Relaxed structures: YScCu2O2Te2

In YScCu2O2Te2, every Y atom was replaced by Al, La or Gd. Each began in the structure of YScCu2O2Te2, and the atoms and the lattice relaxed within its symmetry.

YScCu2O2Te2 (P4mm), relaxed in PBEsol:
{"group": "P4mm", "cell": {"a": 3.851, "c": 9.263}, "sites": [["Cu", "2c", 0, 0.5, 0.3724], ["O", "2c", 0, 0.5, 0.8611], ["Sc", "1b", 0.5, 0.5, 0.7657], ["Te", "1a", 0, 0, 0.564], ["Te", "1b", 0.5, 0.5, 0.1782], ["Y", "1a", 0, 0, 0.9837]]}

YScCu2O2Te2 (P4mm), relaxed in HSE06:
{"group": "P4mm", "cell": {"a": 3.89, "c": 9.403}, "sites": [["Cu", "2c", 0, 0.5, 0.3727], ["O", "2c", 0, 0.5, 0.8613], ["Sc", "1b", 0.5, 0.5, 0.7688], ["Te", "1a", 0, 0, 0.5635], ["Te", "1b", 0.5, 0.5, 0.177], ["Y", "1a", 0, 0, 0.9811]]}

AlScCu2O2Te2 (P4mm), unstable to distortion according to a learned potential, relaxed in r2SCAN:
{"group": "P4mm", "cell": {"a": 3.694, "c": 9.508}, "sites": [["Al", "1a", 0, 0, 0.9406], ["Cu", "2c", 0, 0.5, 0.3715], ["O", "2c", 0, 0.5, 0.8778], ["Sc", "1b", 0.5, 0.5, 0.763], ["Te", "1a", 0, 0, 0.5766], ["Te", "1b", 0.5, 0.5, 0.1797]]}

AlScCu2O2Te2 (P4mm), unstable to distortion according to a learned potential, relaxed in HSE06:
{"group": "P4mm", "cell": {"a": 3.693, "c": 9.459}, "sites": [["Al", "1a", 0, 0, 0.9438], ["Cu", "2c", 0, 0.5, 0.3701], ["O", "2c", 0, 0.5, 0.8783], ["Sc", "1b", 0.5, 0.5, 0.7645], ["Te", "1a", 0, 0, 0.5787], ["Te", "1b", 0.5, 0.5, 0.1748]]}

GdScCu2O2Te2 (P4mm), spin-polarized, relaxed in r2SCAN:
{"group": "P4mm", "cell": {"a": 3.908, "c": 9.391}, "sites": [["Cu", "2c", 0, 0.5, 0.3727], ["Gd", "1a", 0, 0, 0.9858], ["O", "2c", 0, 0.5, 0.8593], ["Sc", "1b", 0.5, 0.5, 0.7671], ["Te", "1a", 0, 0, 0.5607], ["Te", "1b", 0.5, 0.5, 0.1809]]}

GdScCu2O2Te2 (P4mm), spin-polarized, relaxed in HSE06:
{"group": "P4mm", "cell": {"a": 3.913, "c": 9.416}, "sites": [["Cu", "2c", 0, 0.5, 0.3732], ["Gd", "1a", 0, 0, 0.9847], ["O", "2c", 0, 0.5, 0.859], ["Sc", "1b", 0.5, 0.5, 0.7684], ["Te", "1a", 0, 0, 0.5621], ["Te", "1b", 0.5, 0.5, 0.1791]]}

LaScCu2O2Te2 (P4mm), held on the lattice of YScCu2O2Te2, relaxed in PBEsol:
{"group": "P4mm", "cell": {"a": 3.851, "c": 9.26}, "sites": [["Cu", "2c", 0, 0.5, 0.3759], ["La", "1a", 0, 0, 0.9947], ["O", "2c", 0, 0.5, 0.8509], ["Sc", "1b", 0.5, 0.5, 0.7573], ["Te", "1a", 0, 0, 0.5639], ["Te", "1b", 0.5, 0.5, 0.189]]}

LaScCu2O2Te2 (P4mm), held on the lattice of YScCu2O2Te2, relaxed in r2SCAN:
{"group": "P4mm", "cell": {"a": 3.888, "c": 9.385}, "sites": [["Cu", "2c", 0, 0.5, 0.3763], ["La", "1a", 0, 0, 0.9933], ["O", "2c", 0, 0.5, 0.8509], ["Sc", "1b", 0.5, 0.5, 0.7588], ["Te", "1a", 0, 0, 0.5617], ["Te", "1b", 0.5, 0.5, 0.1903]]}

LaScCu2O2Te2 (P4mm), held on the lattice of YScCu2O2Te2, relaxed in HSE06:
{"group": "P4mm", "cell": {"a": 3.89, "c": 9.402}, "sites": [["Cu", "2c", 0, 0.5, 0.3763], ["La", "1a", 0, 0, 0.992], ["O", "2c", 0, 0.5, 0.8514], ["Sc", "1b", 0.5, 0.5, 0.7603], ["Te", "1a", 0, 0, 0.563], ["Te", "1b", 0.5, 0.5, 0.1878]]}
